Relaxed structures: RbErO2

In RbErO2, one Er atom in 7 was replaced by Sr or Zr. All runs used one cell of 28 atoms, in which the atoms and the lattice relaxed.

Zr substituting for Er in RbErO2 (R-3m), 1 in 7, spin-polarized, relaxed in PBEsol (our DFT code):
{"group": "R-3", "cell": {"a": 9.06, "c": 19.284}, "sites": [["Er", "18f", 0.0474, 0.2374, 0.6667], ["O", "6c", 0, 0, 0.2733], ["O", "18f", 0.0428, 0.2201, 0.9422], ["O", "18f", 0.0502, 0.2399, 0.3926], ["Rb", "3b", 0, 0, 0.5], ["Rb", "18f", 0.0457, 0.2387, 0.1664], ["Zr", "3a", 0, 0, 0]]}

Zr substituting for Er in RbErO2 (R-3m), 1 in 7, spin-polarized, relaxed in r2SCAN (VASP):
{"group": "R-3", "cell": {"a": 9.126, "c": 19.498}, "sites": [["Er", "18f", 0.0473, 0.8099, 0.1665], ["O", "6c", 0, 0, 0.2263], ["O", "18f", 0.0431, 0.8231, 0.4427], ["O", "18f", 0.0499, 0.8103, 0.8925], ["Rb", "3a", 0, 0, 0], ["Rb", "18f", 0.0455, 0.8069, 0.6666], ["Zr", "3b", 0, 0, 0.5]]}
